Monoclinic HfV3Si4 from first principles

This crystal was derived from HfTi3Si4 (Pm; itself made from TiSi by substitution) by replacing Ti by V.

How was it computed?
We optimised the atoms and lattice with plane-wave PBEsol in GPAW, keeping the symmetry. We then ran r2SCAN (VASP) on the result. For comparison we relaxed it with the machine-learned potential PET-OMat-S and rev-vdW-DF2 (VASP).

Computing times, on virtual CPUs of a shared server
Method | k-points | One run
PBEsol (GPAW) | 7×10×5 | 3 min on 4 CPUs
rev-vdW-DF2 (VASP) | 7×10×5 | not given
r2SCAN (VASP) | 7×10×5 | not given
PET-OMat-S | n/a | under 1 s on 1 CPU
One run is the wall time to compute the 8-atom cell from scratch, at fixed geometry with those k-points, plus any analysis of its bands, orbitals and charges, which differs between methods.

The density of states is a broadened average over interpolated bands, and can be 20% or more from the value at the Fermi level itself.

What does the calculation predict?
Property | PBEsol | PET-OMat-S | r2SCAN | rev-vdW-DF2
Formation energy (eV/atom) | −0.518 | −0.473 | n/a | −0.440
Volume per atom (Å³) | 13.99 | 14.22 | n/a | 14.15
Bulk modulus (GPa) | n/a | 165 | n/a | n/a
Density of states at E_F (states/eV per atom) | 0.77 | n/a | 0.67 | 0.77

It has no band gap in PBEsol, and the states at the Fermi level are mainly V d.

What is known of its stability?
At 0 K, PET-OMat-S finds it unstable, with imaginary vibration in a supercell of 64 atoms (down to 167i cm⁻¹).

Where are the atoms?
The crystal is monoclinic (Pm). Its primitive cell in extended XYZ format, in Å:
8
Lattice="4.8911 0 -0.0379 0 3.6768 0 -0.1102 0 6.2222" pbc="T T T"
Si 4.053 1.838 3.416
Si 0.674 0 2.968
Si 1.661 0 5.8
Si 3.148 1.838 0.183
V 1.716 1.838 4.195
V 3.061 0 1.968
V 4.161 0 5.107
Hf 0.648 1.838 1.102